Trigonal Mo2CP from first principles

This crystal was derived from Mo2CN (R-3m; itself made from TiN by substitution) by replacing N by P.

r2SCAN: meta-GGA DFT (VASP), gave the structure
LDA: plane-wave DFT (VASP), relaxed for itself
PET-OMat-S: machine-learned potential, relaxed for itself

Computing times, on virtual CPUs of a shared server
Method | k-points | One run
r2SCAN (VASP) | 15×15×15 | not given
r2SCAN (GPAW) | 15×15×15 | 34 min on 8 CPUs
LDA (VASP) | 15×15×15 | not given
LAK (VASP) | 15×15×15 | not given
PET-OMat-S | n/a | under 1 s on 1 CPU
One run is the wall time to compute the 4-atom cell from scratch, at fixed geometry with those k-points, plus any analysis of its bands, orbitals and charges, which differs between methods.

The cell's proportions changed by 27% as it relaxed. The density of states is a broadened average over interpolated bands, and can be 20% or more from the value at the Fermi level itself. The formation energy's elemental references include diamond-cubic C and orthorhombic P. The Fermi velocity is from interpolated bands, which at times puts it 10 to 20% too low.

The crystal is trigonal (R-3m). Its primitive cell in fractional coordinates:
a, b, c = 3.131, 3.131, 6.289 Å; α, β, γ = 104.41°, 90°, 120°
C 0 0 0
P 0.5 0 0.5
Mo 0.7278 0.4557 0.1835
Mo 0.2722 0.5443 0.8165

Property | r2SCAN | LDA | PET-OMat-S
Formation energy (eV/atom) | −0.154 | −0.235 | −0.186
Volume per atom (Å³) | 12.78 | 12.29 | 12.79
Bulk modulus (GPa) | n/a | n/a | 216
Density of states at E_F (states/eV per atom) | 0.66 | 0.59 | n/a
Mean Fermi velocity (10⁵ m/s) | 3.9 | 4.4 | n/a

It has no band gap in r2SCAN, and the states at the Fermi level are mainly Mo d.

At 0 K, PET-OMat-S finds no imaginary vibration in a supercell of 16 atoms.